Hexagonal La2Pd3Zn6 from first principles

The starting structure is a calculated one from the Alexandria database (agm003349914).

Method
r2SCAN: meta-GGA DFT (our DFT code), gave the structure
HSE06: hybrid DFT (our DFT code), at the r2SCAN geometry
PBEsol: plane-wave DFT (our DFT code), relaxed for itself
PET-OMat-S: machine-learned potential, relaxed for itself

Computing times, on virtual CPUs of a shared AMD EPYC server
Method | k-points | One run
r2SCAN (our DFT code) | 5×5×7 | 64 s on 1 CPU
r2SCAN (GPAW) | 5×5×7 | not given
PBEsol (our DFT code) | 5×5×7 | 38 s on 1 CPU
mTASK (VASP) | 5×5×7 | not given
r2SCAN+SOC (our DFT code) | 5×5×7 | 73 s on 2 CPUs
HSE06 (our DFT code) | 5×5×7 | 42 s on 8 CPUs
HISS (our DFT code) | 5×5×7 | 84 s on 8 CPUs
PET-OMat-S | n/a | under 1 s on 1 CPU
One run is the wall time to compute the 11-atom cell from scratch, at fixed geometry with those k-points, plus any analysis of its bands, orbitals and charges, which differs between methods.

HSE06 tends to make a metal's bands too wide and its moments too large, so a GGA is often nearer to measurement. The density of states is a broadened average over interpolated bands, and can be 20% or more from the value at the Fermi level itself.

Structure
The crystal is hexagonal (P-62m). Its primitive cell in fractional coordinates:
a, b, c = 7.692, 7.692, 4.099 Å; α, β, γ = 90°, 90°, 120°
Zn 0 0.8106 0
Zn 0.8106 0 0
Zn 0.1894 0.1894 0
Zn 0 0.2694 0.5
Zn 0.2694 0 0.5
Zn 0.7306 0.7306 0.5
Pd 0 0.6084 0.5
Pd 0.6084 0 0.5
Pd 0.3916 0.3916 0.5
La 0.6667 0.3333 0
La 0.3333 0.6667 0

Stability
At 0 K, PBEsol finds no imaginary vibration at the zone centre.

Properties
Property | r2SCAN | HSE06 | PBEsol | PET-OMat-S
Formation energy (eV/atom) | −0.531 | n/a | −0.479 | −0.527
Volume per atom (Å³) | 19.09 | n/a | 18.54 | 19.66
Bulk modulus (GPa) | n/a | n/a | 85 | 71
Density of states within 0.4 eV of E_F (states/eV per atom) | 0.48 | 0.42 | 0.49 | n/a
Shear modulus (GPa) | n/a | n/a | 20 | 16
Debye temperature from elasticity (K) | n/a | n/a | 202 | 181
Highest phonon at Γ (cm⁻¹) | n/a | n/a | 222 | 205

It has no band gap in r2SCAN. It has none in HSE06 or HISS either.